Orthorhombic RuNiAl from first principles

This crystal was modelled from RuCoAl (Cmcm; itself made from RuAl2 by substitution) by replacing Co by Ni.

VASP relaxed the cell in PBEsol, with PBE PAW potentials (Al, Ni, Ru_pv), a 450 eV cutoff, Gaussian smearing of 0.1 eV. A copy was also relaxed with the machine-learned potential MACE-MPA-0.

Computing times, on virtual CPUs of a shared Intel Xeon server
Method | k-points | One run
PBEsol (VASP) | 9×9×8 | 3.1 min on 1 CPU
r2SCAN+rVV10 (VASP) | 9×9×8 | 9 min on 2 CPUs
MACE-MPA-0 | n/a | under 1 s on 1 CPU
One run is the wall time to compute the 6-atom cell from scratch, at fixed geometry with those k-points, plus any analysis of its bands, orbitals and charges, which differs between methods.

The cell's proportions changed by 51% as it relaxed. The properties listed below are for a state with no moment on Ni. The density of states is a broadened average over interpolated bands, and can be 20% or more from the value at the Fermi level itself.

The crystal is orthorhombic, Cmcm (No. 63), with a = 3.604 Å, b = 11.080 Å, c = 3.767 Å. Its sites are Al 4c (0, 0.4159, 1/4); Ni 4c (0, 0.0820, 1/4); Ru 4c (0, 0.2486, 3/4).

Method | Formation energy (eV/atom) | Volume per atom (Å³) | Bulk modulus (GPa) | Density of states at E_F (states/eV per atom)
PBEsol | −0.253 | 12.54 | n/a | 0.91
MACE-MPA-0 | −0.266 | 12.92 | 178 | n/a

It has no band gap in PBEsol, and the states at the Fermi level are mainly Ru d and Ni d.

At 0 K, MACE-MPA-0 finds a vibration that is very soft or unstable.